Tetragonal BaAgPSe4 from first principles

This crystal was built from BaAgPS4 (I-4) by replacing S by Se.

How was it computed?
HSE06: hybrid DFT (VASP), gave the structure
r2SCAN: meta-GGA DFT (VASP), relaxed for itself
MGGAC: meta-GGA DFT (VASP), at the HSE06 geometry

Computing times, on virtual CPUs of a shared Intel Xeon server
Method | k-points | One run
HSE06 (VASP) | 2×2×2 | 4.1 min on 1 CPU
r2SCAN (VASP) | 5×5×5 | 5.7 min on 1 CPU
MGGAC (VASP) | 5×5×5 | 5.7 min on 1 CPU
mBJ (VASP) | 5×5×5 | 7.2 min on 1 CPU
One run is the wall time to compute the 7-atom cell from scratch, at fixed geometry with those k-points, plus any analysis of its bands, orbitals and charges, which differs between methods. Semilocal runs correct the energies, forces and stresses of HSE06 (VASP) for a coarse k-mesh, and a single run's time leaves them out.

A machine-learned potential finds that this structure, once disturbed, distorts and gains at least 57 meV per atom. The formation energy's elemental references include orthorhombic P. Optical values are for the mean permittivity over polarisations, from direct transitions, broadened by 0.1 eV or more, and lack excitons, local fields and phonons. They have a k-mesh of their own, which can leave them a few per cent off. The onset of absorption is not the band gap. In tests on known crystals, it was typically 23% too low in PBEsol and 8% too low in r2SCAN. They have a k-mesh of their own (8×8×8), which can leave them a few per cent off. For HSE06 they come from its own bands, often on a coarser mesh. In tests on transparent crystals, the index at 589 nm was typically 11% too high in PBEsol and 6% too high in r2SCAN, and 3 or 4% off with the hybrid HSE06. MGGAC is a meta-GGA whose exchange comes from a model hole and depends on the kinetic energy density alone. The HSE06 k-mesh is coarse, which can put its gap about 0.1 eV off.

Where are the atoms?
data_BaAgPSe4
_symmetry_space_group_name_H-M 'I-4'
_symmetry_Int_Tables_number 82
_cell_length_a 7.453
_cell_length_b 7.453
_cell_length_c 8.509
_cell_angle_alpha 90
_cell_angle_beta 90
_cell_angle_gamma 90
loop_
_atom_site_label
_atom_site_fract_x
_atom_site_fract_y
_atom_site_fract_z
P1 0.5 0 0.25
Se1 0.2865 0.1496 0.1267
Ag1 0 0 0
Ba1 0 0 0.5

What is known of its stability?
At 0 K, PBEsol in the program VASP finds it unstable, with imaginary vibration at the zone centre (down to 29i cm⁻¹).

What does the calculation predict?
Property | HSE06 | r2SCAN | MGGAC
Band gap (eV) | 2.68 | 1.91 | 2.35
Formation energy (eV/atom) | −0.766 | −0.759 | n/a
Volume per atom (Å³) | 33.76 | 32.72 | n/a
Onset of strong absorption (10 per μm), in eV | n/a | n/a | 3.45
Reflectance at 589 nm (%) | 16.5 | 24.0 | 16.5
Refractive index at 589 nm | 2.37 | 2.89 | 2.37

In HSE06 the gap is nearly direct. PBEsol+D3(BJ) in the program GPAW has no result, as it relaxes the parent to another structure.